Relaxed structures: Ta3Si5C8

The amount of N in Ta3Si5C8 was varied, by putting it in place of one C atom (site 3 of 8) in cells of 64 and 16 atoms. In each cell the atoms and the lattice relaxed.

Ta3Si5C8 (P3m1), relaxed in r2SCAN (our DFT code):
{"group": "P3m1", "cell": {"a": 3.175, "c": 21.621}, "sites": [["C", "1a", 0, 0, 0.0124], ["C", "1a", 0, 0, 0.2427], ["C", "1a", 0, 0, 0.4983], ["C", "1a", 0, 0, 0.7552], ["C", "1b", "1/3", "2/3", 0.1273], ["C", "1b", "1/3", "2/3", 0.6142], ["C", "1c", "2/3", "1/3", 0.384], ["C", "1c", "2/3", "1/3", 0.8702], ["Si", "1a", 0, 0, 0.1007], ["Si", "1a", 0, 0, 0.5878], ["Si", "1a", 0, 0, 0.8438], ["Si", "1b", "1/3", "2/3", 0.217], ["Si", "1c", "2/3", "1/3", 0.4712], ["Ta", "1a", 0, 0, 0.3428], ["Ta", "1b", "1/3", "2/3", 0.7141], ["Ta", "1c", "2/3", "1/3", 0.9702]]}

Ta3Si5C8 (P3m1), relaxed in rSCAN (VASP):
{"group": "P3m1", "cell": {"a": 3.172, "c": 21.61}, "sites": [["C", "1a", 0, 0, 0.0126], ["C", "1a", 0, 0, 0.2426], ["C", "1a", 0, 0, 0.4983], ["C", "1a", 0, 0, 0.7553], ["C", "1b", "1/3", "2/3", 0.1274], ["C", "1b", "1/3", "2/3", 0.6139], ["C", "1c", "2/3", "1/3", 0.3842], ["C", "1c", "2/3", "1/3", 0.8701], ["Si", "1a", 0, 0, 0.1008], ["Si", "1a", 0, 0, 0.5878], ["Si", "1a", 0, 0, 0.8439], ["Si", "1b", "1/3", "2/3", 0.217], ["Si", "1c", "2/3", "1/3", 0.4713], ["Ta", "1a", 0, 0, 0.3427], ["Ta", "1b", "1/3", "2/3", 0.714], ["Ta", "1c", "2/3", "1/3", 0.9702]]}

Ta3Si5C8 (P3m1), relaxed in HSE06 (our DFT code):
{"group": "P3m1", "cell": {"a": 3.171, "c": 21.574}, "sites": [["C", "1a", 0, 0, 0.0122], ["C", "1a", 0, 0, 0.2426], ["C", "1a", 0, 0, 0.4983], ["C", "1a", 0, 0, 0.755], ["C", "1b", "1/3", "2/3", 0.1272], ["C", "1b", "1/3", "2/3", 0.6143], ["C", "1c", "2/3", "1/3", 0.3839], ["C", "1c", "2/3", "1/3", 0.8702], ["Si", "1a", 0, 0, 0.1009], ["Si", "1a", 0, 0, 0.5878], ["Si", "1a", 0, 0, 0.844], ["Si", "1b", "1/3", "2/3", 0.2169], ["Si", "1c", "2/3", "1/3", 0.4713], ["Ta", "1a", 0, 0, 0.3428], ["Ta", "1b", "1/3", "2/3", 0.7142], ["Ta", "1c", "2/3", "1/3", 0.9704]]}

N substituting for C (site 3 of 8) in Ta3Si5C8 (P3m1), 3.12% N, relaxed in r2SCAN (our DFT code):
{"group": "P3m1", "cell": {"a": 6.332, "c": 21.672}, "sites": [["C", "1a", 0, 0, 0.0122], ["C", "1a", 0, 0, 0.4994], ["C", "1a", 0, 0, 0.7555], ["C", "1b", "1/3", "2/3", 0.3843], ["C", "1b", "1/3", "2/3", 0.8702], ["C", "1c", "2/3", "1/3", 0.1272], ["C", "1c", "2/3", "1/3", 0.6145], ["C", "3d", 0.0001, 0.5001, 0.4988], ["C", "3d", 0.0007, 0.5003, 0.0128], ["C", "3d", 0.1659, 0.3317, 0.1276], ["C", "3d", 0.1667, 0.3335, 0.6147], ["C", "3d", 0.3283, 0.1641, 0.3848], ["C", "3d", 0.3333, 0.1666, 0.8702], ["C", "3d", 0.5, 0.0001, 0.7555], ["C", "3d", 0.5004, 0.0008, 0.2419], ["N", "1a", 0, 0, 0.2386], ["Si", "1a", 0, 0, 0.0995], ["Si", "1a", 0, 0, 0.5883], ["Si", "1a", 0, 0, 0.8439], ["Si", "1b", "1/3", "2/3", 0.4715], ["Si", "1c", "2/3", "1/3", 0.2162], ["Si", "3d", 0, 0.5, 0.8439], ["Si", "3d", 0, 0.5, 0.588], ["Si", "3d", 0.1686, 0.3371, 0.2159], ["Si", "3d", 0.3325, 0.1662, 0.4718], ["Si", "3d", 0.5004, 0.0009, 0.1003], ["Ta", "1a", 0, 0, 0.3412], ["Ta", "1b", "1/3", "2/3", 0.9702], ["Ta", "1c", "2/3", "1/3", 0.7142], ["Ta", "3d", 0.1667, 0.3334, 0.7142], ["Ta", "3d", 0.3342, 0.1671, 0.9701], ["Ta", "3d", 0.5009, 0.0017, 0.3432]]}

N substituting for C (site 3 of 8) in Ta3Si5C8 (P3m1), 3.12% N, relaxed in PBEsol (our DFT code):
{"group": "P3m1", "cell": {"a": 6.312, "c": 21.64}, "sites": [["C", "1a", 0, 0, 0.0119], ["C", "1a", 0, 0, 0.4997], ["C", "1a", 0, 0, 0.7553], ["C", "1b", "1/3", "2/3", 0.3839], ["C", "1b", "1/3", "2/3", 0.8702], ["C", "1c", "2/3", "1/3", 0.1273], ["C", "1c", "2/3", "1/3", 0.6146], ["C", "3d", 0.0002, 0.5001, 0.4988], ["C", "3d", 0.0007, 0.5003, 0.0126], ["C", "3d", 0.1659, 0.3317, 0.1275], ["C", "3d", 0.1668, 0.3336, 0.6148], ["C", "3d", 0.3269, 0.1634, 0.3849], ["C", "3d", 0.3333, 0.1667, 0.8702], ["C", "3d", 0.5, 0.0001, 0.7553], ["C", "3d", 0.5003, 0.0006, 0.2423], ["N", "1a", 0, 0, 0.2389], ["Si", "1a", 0, 0, 0.0995], ["Si", "1a", 0, 0, 0.5887], ["Si", "1a", 0, 0, 0.8441], ["Si", "1b", "1/3", "2/3", 0.4715], ["Si", "1c", "2/3", "1/3", 0.2164], ["Si", "3d", 0, 0.5, 0.8442], ["Si", "3d", 0.0001, 0.5, 0.5883], ["Si", "3d", 0.1686, 0.3371, 0.2158], ["Si", "3d", 0.3321, 0.166, 0.4722], ["Si", "3d", 0.5004, 0.0009, 0.1004], ["Ta", "1a", 0, 0, 0.3406], ["Ta", "1b", "1/3", "2/3", 0.9696], ["Ta", "1c", "2/3", "1/3", 0.7138], ["Ta", "3d", 0.1667, 0.3334, 0.7139], ["Ta", "3d", 0.3344, 0.1672, 0.9696], ["Ta", "3d", 0.5015, 0.003, 0.3432]]}

N substituting for C (site 3 of 8) in Ta3Si5C8 (P3m1), 3.12% N, relaxed in HSE06 (our DFT code):
{"group": "P3m1", "cell": {"a": 6.324, "c": 21.622}, "sites": [["C", "1a", 0, 0, 0.0118], ["C", "1a", 0, 0, 0.4993], ["C", "1a", 0, 0, 0.7553], ["C", "1b", "1/3", "2/3", 0.3843], ["C", "1b", "1/3", "2/3", 0.8703], ["C", "1c", "2/3", "1/3", 0.1271], ["C", "1c", "2/3", "1/3", 0.6146], ["C", "3d", 0, 0.5, 0.4989], ["C", "3d", 0.0008, 0.5004, 0.0126], ["C", "3d", 0.1658, 0.3315, 0.1275], ["C", "3d", 0.1667, 0.3334, 0.6147], ["C", "3d", 0.3286, 0.1643, 0.3846], ["C", "3d", 0.3332, 0.1666, 0.8703], ["C", "3d", 0.5001, 0.0002, 0.7553], ["C", "3d", 0.5004, 0.0008, 0.2418], ["N", "1a", 0, 0, 0.2386], ["Si", "1a", 0, 0, 0.0995], ["Si", "1a", 0, 0, 0.5883], ["Si", "1a", 0, 0, 0.844], ["Si", "1b", "1/3", "2/3", 0.4717], ["Si", "1c", "2/3", "1/3", 0.2161], ["Si", "3d", 0, 0.5, 0.8441], ["Si", "3d", 0, 0.5, 0.5881], ["Si", "3d", 0.1684, 0.3368, 0.2158], ["Si", "3d", 0.3327, 0.1663, 0.4719], ["Si", "3d", 0.5004, 0.0008, 0.1004], ["Ta", "1a", 0, 0, 0.3414], ["Ta", "1b", "1/3", "2/3", 0.9704], ["Ta", "1c", "2/3", "1/3", 0.7143], ["Ta", "3d", 0.1668, 0.3335, 0.7144], ["Ta", "3d", 0.3346, 0.1673, 0.9703], ["Ta", "3d", 0.5007, 0.0013, 0.3433]]}

N substituting for C (site 3 of 8) in Ta3Si5C8 (P3m1), 12.5% N, relaxed in r2SCAN (our DFT code):
16
Lattice="3.1561 0 0 -1.578 2.7333 0 0 0 21.559" pbc="T T T"
C 0 0 0.327
Si 0 0 2.202
C 0 1.822 2.825
Si 0 1.822 4.719
N 0 0 5.061
Ta 0 0 7.27
C 1.578 0.911 8.266
Si 1.578 0.911 10.141
C 0 0 10.745
Si 0 0 12.66
C 0 1.822 13.254
Ta 0 1.822 15.396
C 0 0 16.299
Si 0 0 18.216
C 1.578 0.911 18.786
Ta 1.578 0.911 20.958

N substituting for C (site 3 of 8) in Ta3Si5C8 (P3m1), 12.5% N, relaxed in PBEsol (our DFT code):
16
Lattice="3.1404 0 0 -1.5702 2.7197 0 0 0 21.6099" pbc="T T T"
C 0 0 0.313
Si 0 0 2.185
C 0 1.813 2.813
Si 0 1.813 4.695
N 0 0 5.087
Ta 0 0 7.307
C 1.57 0.907 8.303
Si 1.57 0.907 10.188
C 0 0 10.787
Si 0 0 12.706
C 0 1.813 13.297
Ta 0 1.813 15.427
C 0 0 16.339
Si 0 0 18.261
C 1.57 0.907 18.827
Ta 1.57 0.907 20.985

N substituting for C (site 3 of 8) in Ta3Si5C8 (P3m1), 12.5% N, relaxed in rSCAN (VASP):
16
Lattice="3.1517 0 0 -1.5758 2.7294 0 0 0 21.5636" pbc="T T T"
C 0 0 0.33
Si 0 0 2.2
C 0 1.82 2.822
Si 0 1.82 4.713
N 0 0 5.058
Ta 0 0 7.277
C 1.576 0.91 8.276
Si 1.576 0.91 10.149
C 0 0 10.75
Si 0 0 12.663
C 0 1.82 13.254
Ta 0 1.82 15.397
C 0 0 16.306
Si 0 0 18.22
C 1.576 0.91 18.786
Ta 1.576 0.91 20.96

N substituting for C (site 3 of 8) in Ta3Si5C8 (P3m1), 12.5% N, relaxed in HSE06 (our DFT code):
16
Lattice="3.1522 0 0 -1.5761 2.7298 0 0 0 21.5092" pbc="T T T"
C 0 0 0.326
Si 0 0 2.2
C 0 1.82 2.82
Si 0 1.82 4.708
N 0 0 5.049
Ta 0 0 7.252
C 1.576 0.91 8.241
Si 1.576 0.91 10.119
C 0 0 10.717
Si 0 0 12.628
C 0 1.82 13.223
Ta 0 1.82 15.361
C 0 0 16.256
Si 0 0 18.179
C 1.576 0.91 18.745
Ta 1.576 0.91 20.917
